Cubic AgTeCl6 from first principles

This crystal was built from AgTeF6 (C2/m) by replacing F by Cl.

We optimised the atoms and lattice with plane-wave r2SCAN in VASP, keeping the symmetry. For comparison we relaxed it with PBEsol (GPAW) and the machine-learned potential PET-MAD-S 1.6.

Computing times, on virtual CPUs of a shared Intel Xeon server
Method | k-points | One run
r2SCAN (VASP) | 7×7×7 | not given
r2SCAN (GPAW) | 7×7×7 | 11 min on 6 CPUs
PBEsol (GPAW) | 7×7×7 | 2.6 min on 2 CPUs
r2SCAN-L (VASP) | 7×7×7 | not given
HSE06 (VASP) | 6×6×6 | not given
PET-MAD-S 1.6 | n/a | under 1 s on 1 CPU
One run is the wall time to compute the 8-atom cell from scratch, at fixed geometry with those k-points, plus any analysis of its bands, orbitals and charges, which differs between methods. HSE06 (VASP) takes its exact exchange from every second k-point along each axis.

A machine-learned potential finds that this structure, once disturbed, distorts and gains at least 46 meV per atom. The density of states is a broadened average over interpolated bands, and can be 20% or more from the value at the Fermi level itself.

The crystal is cubic, Fm-3m (No. 225), with a = 10.139 Å. Its sites are Cl 24e (0, 0, 0.2562); Ag 4a (0, 0, 0); Te 4b (0, 0, 1/2).

At 0 K, PET-MAD-S 1.6 finds it unstable, with imaginary vibration at the zone centre (down to 40i cm⁻¹).

Formation energy (eV/atom): r2SCAN gives −0.562, PBEsol gives −0.518, PET-MAD-S 1.6 gives −0.567
Volume per atom (Å³): r2SCAN gives 32.57, PBEsol gives 31.62, PET-MAD-S 1.6 gives 33.00
Bulk modulus (GPa): PET-MAD-S 1.6 gives 33
Density of states within 0.4 eV of E_F (states/eV per atom): r2SCAN gives 0.14, PBEsol gives 0.16

It has no band gap in r2SCAN. It has none in HSE06 either.